Computed properties of Sr2Pd3AuSnGe3 (Cm)

Sr2Pd3AuSnGe3 was modelled from Sr2Pd4SnGe3 (P-4m2) by replacing 25% of the Pd by Au in an ordered pattern.

Our DFT code relaxed the cell in r2SCAN, with our DFT code's soft PAW datasets, plane waves to 500 eV, Gaussian smearing of 0.1 eV. That geometry also served for the hybrid HSE06 (our DFT code). A copy was also relaxed with PBEsol (our DFT code).

Computing times, on virtual CPUs of a shared AMD EPYC server
Method | k-points | One run
r2SCAN (our DFT code) | 6×6×6 | 3 min on 6 CPUs
r2SCAN (VASP) | 6×6×6 | not given
PBEsol (our DFT code) | 6×6×6 | 5.4 min on 2 CPUs
HSE06 (our DFT code) | 6×6×6 | 3.2 min on 16 CPUs
One run is the wall time to compute the 20-atom cell from scratch, at fixed geometry with those k-points, plus any analysis of its bands, orbitals and charges, which differs between methods.

HSE06 tends to make a metal's bands too wide and its moments too large, so a GGA is often nearer to measurement. The density of states is a broadened average over interpolated bands, and can be 20% or more from the value at the Fermi level itself.

Formation energy (eV/atom): r2SCAN gives −0.672, PBEsol gives −0.684
Volume per atom (Å³): r2SCAN gives 21.03, PBEsol gives 20.54
Density of states within 0.4 eV of E_F (states/eV per atom): r2SCAN gives 0.45, HSE06 gives 0.39, PBEsol gives 0.47

It has no band gap in r2SCAN. It has none in HSE06 either.

At 0 K, the machine-learned potential PET-OMAD-S finds a vibration that is very soft or unstable.

The crystal is monoclinic (Cm). Its primitive cell in extended XYZ format, in Å:
20
Lattice="-4.4619 4.4503 -0.0026 -4.4619 -4.4503 -0.0026 4.468 0 10.5955" pbc="T T T"
Ge 0.067 0 5.352
Ge -4.522 0 5.349
Ge -0.004 2.168 9.31
Ge -0.004 -2.168 9.31
Ge -6.624 0 1.298
Ge -2.282 0 1.161
Sr -4.457 -2.241 2.577
Sr -4.457 2.241 2.577
Sr 2.252 0 8.063
Sr -2.245 0 8.008
Au -4.413 0 10.589
Au -2.232 0 3.717
Pd -0.017 0 10.584
Pd -2.236 2.197 10.583
Pd -2.236 -2.197 10.583
Pd 0.002 2.221 6.789
Pd 0.002 -2.221 6.789
Pd -6.683 0 3.807
Sn -2.228 -2.249 5.323
Sn -2.228 2.249 5.323